Relaxed structures: ZrTaNb2

In ZrTaNb2, every Nb atom was replaced by Mo or Hf. Each began in the structure of ZrTaNb2, and the atoms and the lattice relaxed within its symmetry.

ZrTaNb2 (Fm-3m), relaxed in PBEsol (VASP):
{"group": "Fm-3m", "cell": {"a": 6.659}, "sites": [["Nb", "8c", 0.25, 0.25, 0.25], ["Ta", "4b", 0, 0, 0.5], ["Zr", "4a", 0, 0, 0]]}

ZrTaNb2 (Fm-3m), relaxed in LDA (ABINIT):
{"group": "Fm-3m", "cell": {"a": 6.603}, "sites": [["Nb", "8c", 0.25, 0.25, 0.25], ["Ta", "4b", 0, 0, 0.5], ["Zr", "4a", 0, 0, 0]]}

ZrTaNb2 (Fm-3m), relaxed in revTPSS (VASP):
{"group": "Fm-3m", "cell": {"a": 6.697}, "sites": [["Nb", "8c", 0.25, 0.25, 0.25], ["Ta", "4b", 0, 0, 0.5], ["Zr", "4a", 0, 0, 0]]}

ZrTaNb2 (Fm-3m), relaxed in SCAN+rVV10 (VASP):
{"group": "Fm-3m", "cell": {"a": 6.682}, "sites": [["Nb", "8c", 0.25, 0.25, 0.25], ["Ta", "4b", 0, 0, 0.5], ["Zr", "4a", 0, 0, 0]]}

ZrTaNb2 (Fm-3m), relaxed in HSE06 (VASP):
{"group": "Fm-3m", "cell": {"a": 6.711}, "sites": [["Nb", "8c", 0.25, 0.25, 0.25], ["Ta", "4b", 0, 0, 0.5], ["Zr", "4a", 0, 0, 0]]}

ZrTaMo2 (Fm-3m), relaxed in PBEsol (VASP):
{"group": "Fm-3m", "cell": {"a": 6.487}, "sites": [["Mo", "8c", 0.25, 0.25, 0.25], ["Ta", "4b", 0, 0, 0.5], ["Zr", "4a", 0, 0, 0]]}

ZrTaMo2 (Fm-3m), relaxed in LDA (ABINIT):
{"group": "Fm-3m", "cell": {"a": 6.434}, "sites": [["Mo", "8c", 0.25, 0.25, 0.25], ["Ta", "4b", 0, 0, 0.5], ["Zr", "4a", 0, 0, 0]]}

ZrTaMo2 (Fm-3m), relaxed in revTPSS (VASP):
{"group": "Fm-3m", "cell": {"a": 6.509}, "sites": [["Mo", "8c", 0.25, 0.25, 0.25], ["Ta", "4b", 0, 0, 0.5], ["Zr", "4a", 0, 0, 0]]}

ZrTaMo2 (Fm-3m), relaxed in SCAN+rVV10 (VASP):
{"group": "Fm-3m", "cell": {"a": 6.507}, "sites": [["Mo", "8c", 0.25, 0.25, 0.25], ["Ta", "4b", 0, 0, 0.5], ["Zr", "4a", 0, 0, 0]]}

ZrTaMo2 (Fm-3m), relaxed in HSE06 (VASP):
{"group": "Fm-3m", "cell": {"a": 6.519}, "sites": [["Mo", "8c", 0.25, 0.25, 0.25], ["Ta", "4b", 0, 0, 0.5], ["Zr", "4a", 0, 0, 0]]}

ZrTaMo2 (Fm-3m), relaxed in M06-SX (VASP):
{"group": "Fm-3m", "cell": {"a": 6.564}, "sites": [["Mo", "8c", 0.25, 0.25, 0.25], ["Ta", "4b", 0, 0, 0.5], ["Zr", "4a", 0, 0, 0]]}

ZrTaHf2 (Fm-3m), unstable to distortion according to a learned potential, relaxed in PBEsol (VASP):
{"group": "Fm-3m", "cell": {"a": 6.872}, "sites": [["Hf", "8c", 0.25, 0.25, 0.25], ["Ta", "4b", 0, 0, 0.5], ["Zr", "4a", 0, 0, 0]]}

ZrTaHf2 (Fm-3m), unstable to distortion according to a learned potential, relaxed in LDA (ABINIT):
{"group": "Fm-3m", "cell": {"a": 6.777}, "sites": [["Hf", "8c", 0.25, 0.25, 0.25], ["Ta", "4b", 0, 0, 0.5], ["Zr", "4a", 0, 0, 0]]}

ZrTaHf2 (Fm-3m), unstable to distortion according to a learned potential, relaxed in SCAN+rVV10 (VASP):
{"group": "Fm-3m", "cell": {"a": 6.867}, "sites": [["Hf", "8c", 0.25, 0.25, 0.25], ["Ta", "4b", 0, 0, 0.5], ["Zr", "4a", 0, 0, 0]]}

ZrTaMo2 (Fm-3m), held on the lattice of ZrTaNb2, relaxed in r2SCAN (VASP):
{"group": "Fm-3m", "cell": {"a": 6.726}, "sites": [["Mo", "8c", 0.25, 0.25, 0.25], ["Ta", "4b", 0, 0, 0.5], ["Zr", "4a", 0, 0, 0]]}

ZrTaMo2 (Fm-3m), held on the lattice of ZrTaNb2, relaxed in PBEsol (VASP):
{"group": "Fm-3m", "cell": {"a": 6.659}, "sites": [["Mo", "8c", 0.25, 0.25, 0.25], ["Ta", "4b", 0, 0, 0.5], ["Zr", "4a", 0, 0, 0]]}

ZrTaMo2 (Fm-3m), held on the lattice of ZrTaNb2, relaxed in LDA (ABINIT):
{"group": "Fm-3m", "cell": {"a": 6.603}, "sites": [["Mo", "8c", 0.25, 0.25, 0.25], ["Ta", "4b", 0, 0, 0.5], ["Zr", "4a", 0, 0, 0]]}

ZrTaMo2 (Fm-3m), held on the lattice of ZrTaNb2, relaxed in SCAN+rVV10 (VASP):
{"group": "Fm-3m", "cell": {"a": 6.682}, "sites": [["Mo", "8c", 0.25, 0.25, 0.25], ["Ta", "4b", 0, 0, 0.5], ["Zr", "4a", 0, 0, 0]]}
